Relaxed structures: V2Sn

In V2Sn, every Sn atom was replaced by Si, Sb or Pb. Each began in the structure of V2Sn, and the atoms and the lattice relaxed within its symmetry.

V2Sn (I4/mmm), relaxed in r2SCAN-L (VASP):
{"group": "I4/mmm", "cell": {"a": 3.27, "c": 8.871}, "sites": [["Sn", "2a", 0, 0, 0], ["V", "4e", 0, 0, 0.3149]]}

V2Sn (I4/mmm), relaxed in rSCAN (VASP):
{"group": "I4/mmm", "cell": {"a": 3.254, "c": 8.879}, "sites": [["Sn", "2a", 0, 0, 0], ["V", "4e", 0, 0, 0.3139]]}

V2Sn (I4/mmm), relaxed in vdW-DF-C09 (SIESTA):
{"group": "I4/mmm", "cell": {"a": 3.24, "c": 8.941}, "sites": [["Sn", "2a", 0, 0, 0], ["V", "4e", 0, 0, 0.3123]]}

V2Si (I4/mmm), relaxed in PBEsol (VASP):
{"group": "I4/mmm", "cell": {"a": 3.102, "c": 7.918}, "sites": [["Si", "2a", 0, 0, 0], ["V", "4e", 0, 0, 0.33]]}

V2Si (I4/mmm), relaxed in r2SCAN-L (VASP):
{"group": "I4/mmm", "cell": {"a": 3.131, "c": 7.928}, "sites": [["Si", "2a", 0, 0, 0], ["V", "4e", 0, 0, 0.3315]]}

V2Si (I4/mmm), relaxed in rSCAN (VASP):
{"group": "I4/mmm", "cell": {"a": 3.124, "c": 7.922}, "sites": [["Si", "2a", 0, 0, 0], ["V", "4e", 0, 0, 0.331]]}

V2Si (I4/mmm), relaxed in vdW-DF-C09 (SIESTA):
{"group": "I4/mmm", "cell": {"a": 3.116, "c": 7.96}, "sites": [["Si", "2a", 0, 0, 0], ["V", "4e", 0, 0, 0.3298]]}

V2Sb (I4/mmm), relaxed in PBEsol (VASP):
{"group": "I4/mmm", "cell": {"a": 3.283, "c": 8.533}, "sites": [["Sb", "2a", 0, 0, 0], ["V", "4e", 0, 0, 0.3203]]}

V2Sb (I4/mmm), relaxed in r2SCAN-L (VASP):
{"group": "I4/mmm", "cell": {"a": 3.332, "c": 8.523}, "sites": [["Sb", "2a", 0, 0, 0], ["V", "4e", 0, 0, 0.3215]]}

V2Sb (I4/mmm), relaxed in rSCAN (VASP):
{"group": "I4/mmm", "cell": {"a": 3.317, "c": 8.515}, "sites": [["Sb", "2a", 0, 0, 0], ["V", "4e", 0, 0, 0.3213]]}

V2Sb (I4/mmm), relaxed in vdW-DF-C09 (SIESTA):
{"group": "I4/mmm", "cell": {"a": 3.303, "c": 8.609}, "sites": [["Sb", "2a", 0, 0, 0], ["V", "4e", 0, 0, 0.3194]]}

V2Pb (I4/mmm), relaxed in PBEsol (VASP):
{"group": "I4/mmm", "cell": {"a": 3.276, "c": 9.082}, "sites": [["Pb", "2a", 0, 0, 0], ["V", "4e", 0, 0, 0.3095]]}

V2Pb (I4/mmm), relaxed in r2SCAN-L (VASP):
{"group": "I4/mmm", "cell": {"a": 3.314, "c": 9.162}, "sites": [["Pb", "2a", 0, 0, 0], ["V", "4e", 0, 0, 0.3102]]}

V2Pb (I4/mmm), relaxed in rSCAN (VASP):
{"group": "I4/mmm", "cell": {"a": 3.295, "c": 9.154}, "sites": [["Pb", "2a", 0, 0, 0], ["V", "4e", 0, 0, 0.3087]]}

V2Pb (I4/mmm), relaxed in vdW-DF-C09 (SIESTA):
{"group": "I4/mmm", "cell": {"a": 3.283, "c": 9.206}, "sites": [["Pb", "2a", 0, 0, 0], ["V", "4e", 0, 0, 0.3084]]}

V2Pb (I4/mmm), held on the lattice of V2Sn, relaxed in r2SCAN (VASP):
{"group": "I4/mmm", "cell": {"a": 3.257, "c": 8.884}, "sites": [["Pb", "2a", 0, 0, 0], ["V", "4e", 0, 0, 0.3129]]}

V2Pb (I4/mmm), held on the lattice of V2Sn, relaxed in PBEsol (VASP):
{"group": "I4/mmm", "cell": {"a": 3.231, "c": 8.843}, "sites": [["Pb", "2a", 0, 0, 0], ["V", "4e", 0, 0, 0.3119]]}

V2Pb (I4/mmm), held on the lattice of V2Sn, relaxed in r2SCAN-L (VASP):
{"group": "I4/mmm", "cell": {"a": 3.27, "c": 8.873}, "sites": [["Pb", "2a", 0, 0, 0], ["V", "4e", 0, 0, 0.3133]]}

V2Pb (I4/mmm), held on the lattice of V2Sn, relaxed in rSCAN (VASP):
{"group": "I4/mmm", "cell": {"a": 3.253, "c": 8.877}, "sites": [["Pb", "2a", 0, 0, 0], ["V", "4e", 0, 0, 0.3121]]}

V2Pb (I4/mmm), held on the lattice of V2Sn, relaxed in vdW-DF-C09 (SIESTA):
{"group": "I4/mmm", "cell": {"a": 3.24, "c": 8.941}, "sites": [["Pb", "2a", 0, 0, 0], ["V", "4e", 0, 0, 0.3108]]}
